Relaxed structures: MgF2

Films of MgF2 with (100) faces were cut to different thicknesses. Each has the bulk's composition, and bare surfaces. The in-plane lattice was held at the bulk's, and all atoms relaxed.

The (100) surface of MgF2 (P42/mnm), 4.7 Å film, relaxed in PBE (VASP):
6
Lattice="4.684 0 0 0 3.0844 0 0 0 17.1838" pbc="T T F"
F 3.882 1.542 6.462
Mg 4.508 0 7.417
F 0.978 1.542 8.204
F 3.32 0 8.98
Mg 2.166 1.542 9.766
F 1.54 0 10.722

The (100) surface of MgF2 (P42/mnm), 7.0 Å film, relaxed in PBE (VASP):
9
Lattice="4.684 0 0 0 3.0844 0 0 0 19.5257" pbc="T T F"
F 4.033 1.542 6.427
Mg 4.62 0 7.406
F 1.041 1.542 8.252
F 3.315 0 8.89
Mg 2.342 1.542 9.763
F 1.369 0 10.636
F 3.643 1.542 11.274
Mg 0.064 0 12.12
F 0.651 1.542 13.099

The (100) surface of MgF2 (P42/mnm), 9.4 Å film, relaxed in PBE (VASP):
12
Lattice="4.684 0 0 0 3.0844 0 0 0 21.8677" pbc="T T F"
F 3.986 1.542 6.415
Mg 4.562 0 7.4
F 0.973 1.542 8.26
F 3.245 0 8.871
Mg 2.286 1.542 9.759
F 1.342 0 10.657
F 3.684 1.542 11.21
Mg 4.628 0 12.109
F 0.903 1.542 12.997
F 3.315 0 13.608
Mg 2.22 1.542 14.468
F 1.644 0 15.453

The (100) surface of MgF2 (P42/mnm), 11.7 Å film, relaxed in PBE (VASP):
15
Lattice="4.684 0 0 0 3.0844 0 0 0 24.2097" pbc="T T F"
F 4.045 1.542 6.408
Mg 4.618 0 7.395
F 1.026 1.542 8.259
F 3.297 0 8.862
Mg 2.342 1.542 9.754
F 1.404 0 10.66
F 3.749 1.542 11.197
Mg 0 0 12.105
F 0.935 1.542 13.013
F 3.28 0 13.55
Mg 2.341 1.542 14.456
F 1.387 0 15.348
F 3.658 1.542 15.95
Mg 0.066 0 16.815
F 0.639 1.542 17.802
